Crystal record: W2Nb2Te5Se3 (Pm)

W2Nb2Te5Se3 was derived from WMoSe4 (Amm2) by replacing 62.5% of the Se by Te in an ordered pattern, then replacing Mo by Nb.

How was it computed?
The geometry is from rVV10 (VASP, 450 eV cutoff) under symmetry constraints. Single-point runs followed with the hybrid HSE06 (our DFT code). Values from r2SCAN+rVV10 (our DFT code) follow a separate relaxation.

Computing times, on virtual CPUs of a shared AMD EPYC server
Method | k-points | One run
rVV10 (VASP) | 10×6×3 | not given
r2SCAN+rVV10 (our DFT code) | 10×6×3 | 1.7 min on 2 CPUs
HSE06 (our DFT code) | 10×6×3 | 2.8 min on 12 CPUs
M06-SX (VASP) | 6×3×2 | not given
One run is the wall time to compute the 12-atom cell from scratch, at fixed geometry with those k-points, plus any analysis of its bands, orbitals and charges, which differs between methods.

HSE06 tends to make a metal's bands too wide and its moments too large, so a GGA is often nearer to measurement. The density of states is a broadened average over interpolated bands, and can be 20% or more from the value at the Fermi level itself. The geometry comes from the rVV10 functional, which tends to make lattice constants too large, by up to about 3%.

Where are the atoms?
The crystal is monoclinic (Pm). Its primitive cell in POSCAR format:
W2Nb2Te5Se3
1.0
0 3.5773 0
-0.0754 0 -6.2003
-13.8017 0 -0.1934
Se Te Nb W
3 5 2 2
Direct
0 0.2738 0.8783
0 0.8928 0.6177
0.5 0.4093 0.3811
0.5 0.775 0.8616
0 0.2615 0.1318
0.5 0.7573 0.1259
0.5 0.3916 0.646
0 0.9063 0.3638
0 0.5574 0.5019
0.5 0.0778 0.5025
0 0.941 0.9948
0.5 0.4268 0.9945

What does the calculation predict?
Property | Method and value
Formation energy (eV/atom) | rVV10 gives −0.324, r2SCAN+rVV10 gives −0.478
Volume per atom (Å³) | rVV10 gives 25.51, r2SCAN+rVV10 gives 24.58
Density of states within 0.4 eV of E_F (states/eV per atom) | rVV10 gives 0.49, HSE06 gives 0.36, r2SCAN+rVV10 gives 0.42

It has no band gap in rVV10. It has none in HSE06 either.